Relaxed structures: ZrSiC2

The amount of Ta in ZrSiC2 was varied, by putting it in place of one Zr atom (site 4 of 4) in cells of 48 and 16 atoms. In each cell the atoms and the lattice relaxed.

Ta substituting for Zr (site 4 of 4) in ZrSiC2 (P3m1), 8.33% Ta, spin-polarized, relaxed in PBEsol (VASP):
{"group": "P31m", "cell": {"a": 5.711, "c": 22.238}, "sites": [["C", "1a", 0, 0, 0.3553], ["C", "1a", 0, 0, 0.7205], ["C", "1a", 0, 0, 0.9676], ["C", "2b", "1/3", "2/3", 0.3575], ["C", "2b", "1/3", "2/3", 0.7209], ["C", "2b", "1/3", "2/3", 0.9666], ["C", "3c", 0, 0.3338, 0.5784], ["C", "3c", 0, 0.3349, 0.109], ["C", "3c", 0, 0.6677, 0.4675], ["C", "3c", 0, 0.6678, 0.8282], ["C", "3c", 0, 0.6841, 0.2193], ["Si", "3c", 0, 0.3335, 0.4941], ["Si", "3c", 0, 0.6646, 0.3817], ["Si", "3c", 0, 0.667, 0.745], ["Si", "3c", 0, 0.6686, 0.1323], ["Ta", "1a", 0, 0, 0.2593], ["Zr", "1a", 0, 0, 0.6193], ["Zr", "1a", 0, 0, 0.8686], ["Zr", "2b", "1/3", "2/3", 0.258], ["Zr", "2b", "1/3", "2/3", 0.6196], ["Zr", "2b", "1/3", "2/3", 0.8678], ["Zr", "3c", 0, 0.3342, 0.006]]}

Ta substituting for Zr (site 4 of 4) in ZrSiC2 (P3m1), 25% Ta, relaxed in PBEsol (VASP):
16
Lattice="-1.6379 -2.837 0 3.2758 0 0 0 0 22.2221" pbc="T T T"
C 0 -1.891 0.718
Zr 0 -1.891 2.913
C 1.638 -0.946 3.821
Si 1.638 -0.946 5.671
C 0 -1.891 6.217
Zr 0 -1.891 8.469
C 0 0 9.398
Si 0 0 11.276
C 1.638 -0.946 11.868
Si 1.638 -0.946 13.777
C 0 -1.891 14.35
Ta 0 -1.891 16.477
C 1.638 -0.946 17.277
Si 1.638 -0.946 19.249
C 0 0 19.753
Zr 0 0 22.053
